Relaxed structures: MoSeTe

In MoSeTe, every Mo atom was replaced by Zr, Sn, Hf or W. Each began in the structure of MoSeTe, and the atoms and the lattice relaxed within its symmetry.

MoSeTe (P63mc), relaxed in LDA (VASP):
{"group": "P6_3mc", "cell": {"a": 3.364, "c": 13.22}, "sites": [["Mo", "2b", "1/3", "2/3", 0.2566], ["Se", "2b", "1/3", "2/3", 0.8778], ["Te", "2b", "1/3", "2/3", 0.6157]]}

ZrSeTe (P63mc), relaxed in r2SCAN+D3(BJ) (VASP) (doubtful):
{"group": "P6_3mc", "cell": {"a": 3.807, "c": 13.628}, "sites": [["Se", "2b", "1/3", "2/3", 0.8737], ["Te", "2b", "1/3", "2/3", 0.6167], ["Zr", "2b", "1/3", "2/3", 0.2596]]}

ZrSeTe (P63mc), relaxed in PBE+D3(BJ) (GPAW):
{"group": "P6_3mc", "cell": {"a": 3.758, "c": 13.119}, "sites": [["Se", "2b", "1/3", "2/3", 0.8795], ["Te", "2b", "1/3", "2/3", 0.6107], ["Zr", "2b", "1/3", "2/3", 0.2598]]}

ZrSeTe (P63mc), relaxed in LDA (VASP):
{"group": "P6_3mc", "cell": {"a": 3.734, "c": 13.055}, "sites": [["Se", "2b", "1/3", "2/3", 0.8789], ["Te", "2b", "1/3", "2/3", 0.611], ["Zr", "2b", "1/3", "2/3", 0.2602]]}

SnSeTe (P63mc), unstable to distortion according to a learned potential, relaxed in r2SCAN+D3(BJ) (VASP):
{"group": "P6_3mc", "cell": {"a": 3.992, "c": 12.052}, "sites": [["Se", "2b", "1/3", "2/3", 0.8977], ["Sn", "2b", "1/3", "2/3", 0.2557], ["Te", "2b", "1/3", "2/3", 0.5966]]}

SnSeTe (P63mc), unstable to distortion according to a learned potential, relaxed in LDA (VASP):
{"group": "P6_3mc", "cell": {"a": 3.951, "c": 11.824}, "sites": [["Se", "2b", "1/3", "2/3", 0.9016], ["Sn", "2b", "1/3", "2/3", 0.2562], ["Te", "2b", "1/3", "2/3", 0.5922]]}

HfSeTe (P63mc), relaxed in r2SCAN+D3(BJ) (VASP):
{"group": "P6_3mc", "cell": {"a": 3.768, "c": 13.671}, "sites": [["Hf", "2b", "1/3", "2/3", 0.259], ["Se", "2b", "1/3", "2/3", 0.8726], ["Te", "2b", "1/3", "2/3", 0.6184]]}

HfSeTe (P63mc), relaxed in PBE+D3(BJ) (GPAW):
{"group": "P6_3mc", "cell": {"a": 3.74, "c": 13.234}, "sites": [["Hf", "2b", "1/3", "2/3", 0.2591], ["Se", "2b", "1/3", "2/3", 0.8783], ["Te", "2b", "1/3", "2/3", 0.6126]]}

HfSeTe (P63mc), relaxed in LDA (VASP):
{"group": "P6_3mc", "cell": {"a": 3.697, "c": 13.125}, "sites": [["Hf", "2b", "1/3", "2/3", 0.2596], ["Se", "2b", "1/3", "2/3", 0.8777], ["Te", "2b", "1/3", "2/3", 0.6127]]}

WSeTe (P63mc), relaxed in LDA (VASP):
{"group": "P6_3mc", "cell": {"a": 3.365, "c": 13.294}, "sites": [["Se", "2b", "1/3", "2/3", 0.8778], ["Te", "2b", "1/3", "2/3", 0.6158], ["W", "2b", "1/3", "2/3", 0.2564]]}

ZrSeTe (P63mc), held on the lattice of MoSeTe, relaxed in r2SCAN+D3(BJ) (VASP):
{"group": "P6_3mc", "cell": {"a": 3.418, "c": 13.501}, "sites": [["Se", "2b", "1/3", "2/3", 0.886], ["Te", "2b", "1/3", "2/3", 0.6033], ["Zr", "2b", "1/3", "2/3", 0.2607]]}

ZrSeTe (P63mc), held on the lattice of MoSeTe, relaxed in PBE+D3(BJ) (GPAW):
{"group": "P6_3mc", "cell": {"a": 3.381, "c": 13.15}, "sites": [["Se", "2b", "1/3", "2/3", 0.8918], ["Te", "2b", "1/3", "2/3", 0.5974], ["Zr", "2b", "1/3", "2/3", 0.2609]]}

ZrSeTe (P63mc), held on the lattice of MoSeTe, relaxed in LDA (VASP):
{"group": "P6_3mc", "cell": {"a": 3.364, "c": 13.223}, "sites": [["Se", "2b", "1/3", "2/3", 0.8908], ["Te", "2b", "1/3", "2/3", 0.5981], ["Zr", "2b", "1/3", "2/3", 0.2611]]}
